Relaxed structures: RuCo2Ni

Films of RuCo2Ni with (11-20) faces were cut to different thicknesses. Each has the bulk's composition, and bare surfaces. The in-plane lattice was held at the bulk's, and all atoms relaxed.

RuCo2Ni (P-6m2), spin-polarized, relaxed in r2SCAN:
{"group": "P-6m2", "cell": {"a": 2.564, "c": 8.169}, "sites": [["Co", "2h", "1/3", "2/3", 0.2417], ["Ni", "1e", "2/3", "1/3", 0], ["Ru", "1f", "2/3", "1/3", 0.5]]}

The (11-20) surface of RuCo2Ni (P-6m2), 3.8 Å film, spin-polarized, relaxed in r2SCAN:
12
Lattice="8.1703 0 0 0 4.4407 0 0 0 15.553" pbc="T T F"
Ru 4.085 3.677 6.519
Co 1.981 0.706 6.624
Co 6.189 0.706 6.624
Ni 0 3.727 6.615
Ru 4.085 1.448 7.776
Ni 0 1.55 7.776
Co 1.965 3.009 7.776
Co 6.205 3.009 7.776
Co 1.981 0.706 8.929
Co 6.189 0.706 8.929
Ni 0 3.727 8.938
Ru 4.085 3.677 9.034

The (11-20) surface of RuCo2Ni (P-6m2), 3.8 Å film, spin-polarized, relaxed in PBEsol:
12
Lattice="7.9759 0 0 0 4.4218 0 0 0 15.553" pbc="T T F"
Ru 3.988 3.753 6.547
Ni 0 3.743 6.639
Co 1.939 0.66 6.651
Co 6.037 0.66 6.651
Ni 0 1.576 7.776
Ru 3.988 1.552 7.776
Co 1.961 2.886 7.776
Co 6.015 2.886 7.776
Co 1.939 0.66 8.902
Co 6.037 0.66 8.902
Ni 0 3.743 8.914
Ru 3.988 3.753 9.006

The (11-20) surface of RuCo2Ni (P-6m2), 5.1 Å film, spin-polarized, relaxed in r2SCAN:
16
Lattice="8.1703 0 0 0 4.4407 0 0 0 16.8295" pbc="T T F"
Ru 4.085 3.73 6.457
Co 1.935 0.681 6.692
Co 6.235 0.681 6.692
Ni 0 3.72 6.658
Ru 4.085 1.48 7.674
Co 2.019 2.956 7.732
Co 6.152 2.956 7.732
Ni 0 1.557 7.795
Ni 0 3.777 9.035
Co 2.019 0.736 9.097
Co 6.152 0.736 9.097
Ru 4.085 3.7 9.155
Co 1.935 2.902 10.138
Co 6.235 2.902 10.138
Ni 0 1.5 10.172
Ru 4.085 1.51 10.373

The (11-20) surface of RuCo2Ni (P-6m2), 5.1 Å film, spin-polarized, relaxed in PBEsol:
16
Lattice="7.9759 0 0 0 4.4218 0 0 0 16.8295" pbc="T T F"
Ru 3.988 3.733 6.54
Co 1.937 0.667 6.683
Co 6.039 0.667 6.683
Ni 0 3.737 6.668
Ru 3.988 1.521 7.69
Ni 0 1.533 7.767
Co 1.946 2.914 7.759
Co 6.03 2.914 7.759
Co 1.946 0.703 9.07
Co 6.03 0.703 9.07
Ni 0 3.744 9.063
Ru 3.988 3.732 9.14
Co 1.937 2.878 10.146
Co 6.039 2.878 10.146
Ni 0 1.526 10.161
Ru 3.988 1.522 10.289

The (11-20) surface of RuCo2Ni (P-6m2), 6.4 Å film, spin-polarized, relaxed in r2SCAN:
20
Lattice="8.1703 0 0 0 4.4407 0 0 0 18.106" pbc="T T F"
Ru 4.085 3.732 6.47
Co 1.931 0.679 6.676
Co 6.24 0.679 6.676
Ni 0 3.685 6.698
Ru 4.085 1.513 7.655
Ni 0 1.529 7.816
Co 1.997 2.96 7.77
Co 6.174 2.96 7.77
Co 2.006 0.745 9.053
Co 6.165 0.745 9.053
Ni 0 3.725 9.053
Ru 4.085 3.72 9.053
Ni 0 1.529 10.29
Co 1.997 2.96 10.336
Co 6.174 2.96 10.336
Ru 4.085 1.513 10.451
Co 1.931 0.679 11.43
Co 6.24 0.679 11.43
Ni 0 3.685 11.408
Ru 4.085 3.732 11.636

The (11-20) surface of RuCo2Ni (P-6m2), 6.4 Å film, spin-polarized, relaxed in PBEsol:
20
Lattice="7.9759 0 0 0 4.4218 0 0 0 18.106" pbc="T T F"
Ru 3.988 3.736 6.498
Co 1.904 0.678 6.682
Co 6.072 0.678 6.682
Ni 0 3.701 6.702
Ru 3.988 1.506 7.654
Ni 0 1.543 7.829
Co 1.97 2.911 7.783
Co 6.006 2.911 7.783
Co 1.992 0.742 9.053
Co 5.984 0.742 9.053
Ni 0 3.726 9.053
Ru 3.988 3.681 9.053
Ni 0 1.543 10.277
Co 1.97 2.911 10.323
Co 6.006 2.911 10.323
Ru 3.988 1.506 10.452
Co 1.904 0.678 11.424
Co 6.072 0.678 11.424
Ni 0 3.701 11.404
Ru 3.988 3.736 11.608

The (11-20) surface of RuCo2Ni (P-6m2), 7.7 Å film, spin-polarized, relaxed in r2SCAN:
24
Lattice="8.1703 0 0 0 4.4407 0 0 0 19.3824" pbc="T T F"
Ru 4.085 3.738 6.441
Co 1.92 0.662 6.723
Co 6.251 0.662 6.723
Ni 0 3.672 6.69
Ru 4.085 1.503 7.664
Co 2.013 2.944 7.756
Co 6.158 2.944 7.756
Ni 0 1.533 7.867
Ni 0 3.717 9.045
Ru 4.085 3.744 9.019
Co 1.995 0.763 9.097
Co 6.176 0.763 9.097
Ni 0 1.496 10.337
Co 1.995 2.983 10.285
Co 6.176 2.983 10.285
Ru 4.085 1.523 10.363
Ni 0 3.754 11.516
Co 2.013 0.724 11.626
Co 6.158 0.724 11.626
Ru 4.085 3.723 11.719
Ni 0 1.452 12.692
Co 1.92 2.882 12.659
Co 6.251 2.882 12.659
Ru 4.085 1.518 12.942

The (11-20) surface of RuCo2Ni (P-6m2), 7.7 Å film, spin-polarized, relaxed in PBEsol:
24
Lattice="7.9759 0 0 0 4.4218 0 0 0 19.3824" pbc="T T F"
Ru 3.988 3.714 6.475
Co 1.901 0.676 6.705
Co 6.075 0.676 6.705
Ni 0 3.702 6.708
Ru 3.988 1.488 7.678
Co 1.974 2.919 7.772
Co 6.002 2.919 7.772
Ni 0 1.547 7.863
Ru 3.988 3.692 9.034
Co 1.971 0.742 9.082
Co 6.005 0.742 9.082
Ni 0 3.711 9.075
Ni 0 1.501 10.308
Ru 3.988 1.481 10.349
Co 1.971 2.953 10.3
Co 6.005 2.953 10.3
Ni 0 3.758 11.52
Co 1.974 0.708 11.611
Co 6.002 0.708 11.611
Ru 3.988 3.699 11.704
Ni 0 1.491 12.675
Co 1.901 2.887 12.677
Co 6.075 2.887 12.677
Ru 3.988 1.504 12.908
